CdPbSeTe (P4/nmm)

CdPbSeTe was derived from CdHgSeTe (P4/nmm; itself made from CdSe by substitution) by replacing Hg by Pb.

How was it computed?
VASP relaxed the cell in r2SCAN, with PBE PAW potentials (Se, Cd, Te, Pb_d), a 450 eV cutoff, Gaussian smearing of 0.1 eV. That geometry also served for the hybrid HSE06 (VASP). A copy was also relaxed with PBEsol (VASP) and the machine-learned potential PET-MAD-S 1.6.

Computing times, on virtual CPUs of a shared AMD EPYC server
Method | k-points | One run
r2SCAN (VASP) | 10×10×3 | not given
r2SCAN (GPAW) | 10×10×3 | 6.8 min on 8 CPUs
PBEsol (VASP) | 10×10×3 | not given
LAK (VASP) | 10×10×3 | not given
HLE17 (VASP) | 10×10×3 | not given
HSE06 (VASP) | 5×5×2 | not given
HSE12s (VASP) | 5×5×2 | not given
PET-MAD-S 1.6 | n/a | under 1 s on 1 CPU
One run is the wall time to compute the 8-atom cell from scratch, at fixed geometry with those k-points, plus any analysis of its bands, orbitals and charges, which differs between methods.

A machine-learned potential finds that this structure, once disturbed, distorts and gains at least 62 meV per atom. Spin-orbit coupling is left out of the properties listed below, though the crystal holds Pb and Te.

Where are the atoms?
Tetragonal, P4/nmm (No. 129, origin choice 1), with a = 4.468 Å, c = 11.876 Å
Se 2c (0, 1/2, 0.1102)
Cd 2c (1/2, 0, 0.1133)
Te 2c (1/2, 0, 0.3573)
Pb 2c (0, 1/2, 0.3557)

Cd has 5 Se at 2.65 to 3.16 and 1 Te at 2.90 Å.

What does the calculation predict?
Band gap (eV): r2SCAN gives 0.32, HSE06 gives 0.55, PBEsol gives 0.00
Formation energy (eV/atom): r2SCAN gives −0.496, PBEsol gives −0.341, PET-MAD-S 1.6 gives −0.512
Volume per atom (Å³): r2SCAN gives 29.64, PBEsol gives 28.43, PET-MAD-S 1.6 gives 29.71
Harmonic-mean electron mass (m_e): r2SCAN gives 0.226
Harmonic-mean hole mass (m_e): r2SCAN gives 0.24

In r2SCAN the gap is indirect; the valence edge is mainly Te p and Pb s; the conduction edge is mainly Cd s and Pb p.

What is known of its stability?
At 0 K, PET-MAD-S 1.6 finds it unstable, with imaginary vibration at the zone centre (down to 86i cm⁻¹).